Relaxed structures: IrPt8

Films of IrPt8 with (110) faces were cut to different thicknesses. Each has the bulk's composition, and bare surfaces. Indices refer to the conventional cell of the ordered crystal (I4/mmm). On the cubic axes of the simpler crystal in which Ir and Pt aren't told apart, (110) is of the type {100}. The in-plane lattice was held at the bulk's, and all atoms relaxed.

The (110) surface of IrPt8 (I4/mmm), 5.9 Å film, relaxed in r2SCAN:
9
Lattice="6.218 0 0 -1.2363 3.7211 0 0 0 16.8928" pbc="T T F"
Pt 0 0 6.549
Pt 3.76 1.249 6.561
Pt 1.222 2.472 6.561
Pt 1.866 0.62 8.446
Ir -0.618 1.861 8.446
Pt 3.116 3.101 8.446
Pt 0 0 10.343
Pt 3.76 1.249 10.332
Pt 1.222 2.472 10.332

The (110) surface of IrPt8 (I4/mmm), 5.9 Å film, relaxed in PBEsol:
9
Lattice="6.1847 0 0 -1.2297 3.7011 0 0 0 16.8928" pbc="T T F"
Pt 0 0 6.56
Pt 3.736 1.241 6.568
Pt 1.219 2.46 6.568
Pt 1.854 0.616 8.446
Ir -0.615 1.851 8.446
Pt 3.101 3.085 8.446
Pt 0 0 10.333
Pt 3.736 1.241 10.324
Pt 1.219 2.46 10.324

The (110) surface of IrPt8 (I4/mmm), 17.6 Å film, relaxed in r2SCAN:
27
Lattice="6.218 0 0 -1.2363 3.7211 0 0 0 28.6313" pbc="T T F"
Pt 0 0 6.521
Pt 3.746 1.245 6.534
Pt 1.236 2.476 6.534
Pt 1.855 0.616 8.433
Ir -0.618 1.861 8.396
Pt 3.127 3.105 8.433
Pt 0 0 10.354
Pt 3.75 1.246 10.372
Pt 1.232 2.475 10.372
Pt 1.855 0.616 12.357
Pt -0.618 1.861 12.367
Pt 3.126 3.105 12.357
Ir 0 0 14.316
Pt 3.752 1.247 14.316
Pt 1.23 2.475 14.316
Pt 1.855 0.616 16.274
Pt -0.618 1.861 16.264
Pt 3.126 3.105 16.274
Pt 0 0 18.278
Pt 3.75 1.246 18.26
Pt 1.232 2.475 18.26
Pt 1.855 0.616 20.199
Ir -0.618 1.861 20.236
Pt 3.127 3.105 20.199
Pt 0 0 22.11
Pt 3.746 1.245 22.097
Pt 1.236 2.476 22.097

The (110) surface of IrPt8 (I4/mmm), 17.6 Å film, relaxed in PBEsol:
27
Lattice="6.1847 0 0 -1.2297 3.7011 0 0 0 28.6313" pbc="T T F"
Pt 0 0 6.563
Pt 3.724 1.237 6.572
Pt 1.231 2.464 6.572
Ir -0.615 1.851 8.428
Pt 1.845 0.613 8.461
Pt 3.11 3.088 8.461
Pt 0 0 10.377
Pt 3.727 1.238 10.393
Pt 1.228 2.463 10.393
Pt 1.846 0.613 12.367
Pt -0.615 1.851 12.375
Pt 3.109 3.088 12.367
Ir 0 0 14.316
Pt 3.731 1.24 14.316
Pt 1.224 2.461 14.316
Pt 1.846 0.613 16.264
Pt -0.615 1.851 16.256
Pt 3.109 3.088 16.264
Pt 3.727 1.238 18.238
Pt 1.228 2.463 18.238
Pt 0 0 18.255
Pt 1.845 0.613 20.17
Ir -0.615 1.851 20.203
Pt 3.11 3.088 20.17
Pt 0 0 22.069
Pt 3.724 1.237 22.059
Pt 1.231 2.464 22.059
